Relaxed structures: LiI

Films of LiI with (001) faces were cut to different thicknesses. Each has the bulk's composition, and bare surfaces. The in-plane lattice was held at the bulk's, and all atoms relaxed.

The (001) surface of LiI (Fm-3m), 5.9 Å film, relaxed in PBEsol (GPAW):
4
Lattice="4.1827 0 0 0 4.1827 0 0 0 15.9512" pbc="T T F"
I 0 0 6.362
Li 2.091 2.091 6.802
Li 0 0 9.149
I 2.091 2.091 9.59

The (001) surface of LiI (Fm-3m), 8.9 Å film, relaxed in PBEsol (GPAW):
6
Lattice="4.1827 0 0 0 4.1827 0 0 0 18.9024" pbc="T T F"
I 0 0 6.427
Li 2.091 2.091 6.64
Li 0 0 9.451
I 2.091 2.091 9.451
Li 2.091 2.091 12.262
I 0 0 12.475

The (001) surface of LiI (Fm-3m), 11.8 Å film, relaxed in PBEsol (GPAW):
8
Lattice="4.1827 0 0 0 4.1827 0 0 0 21.8536" pbc="T T F"
I 0 0 6.38
Li 2.091 2.091 6.686
Li 0 0 9.279
I 2.091 2.091 9.485
I 0 0 12.369
Li 2.091 2.091 12.574
Li 0 0 15.168
I 2.091 2.091 15.474

The (001) surface of LiI (Fm-3m), 14.8 Å film, relaxed in PBEsol (GPAW):
10
Lattice="4.1827 0 0 0 4.1827 0 0 0 24.8048" pbc="T T F"
I 0 0 6.394
Li 2.091 2.091 6.661
Li 0 0 9.338
I 2.091 2.091 9.464
I 0 0 12.402
Li 2.091 2.091 12.402
I 2.091 2.091 15.341
Li 0 0 15.467
Li 2.091 2.091 18.144
I 0 0 18.411
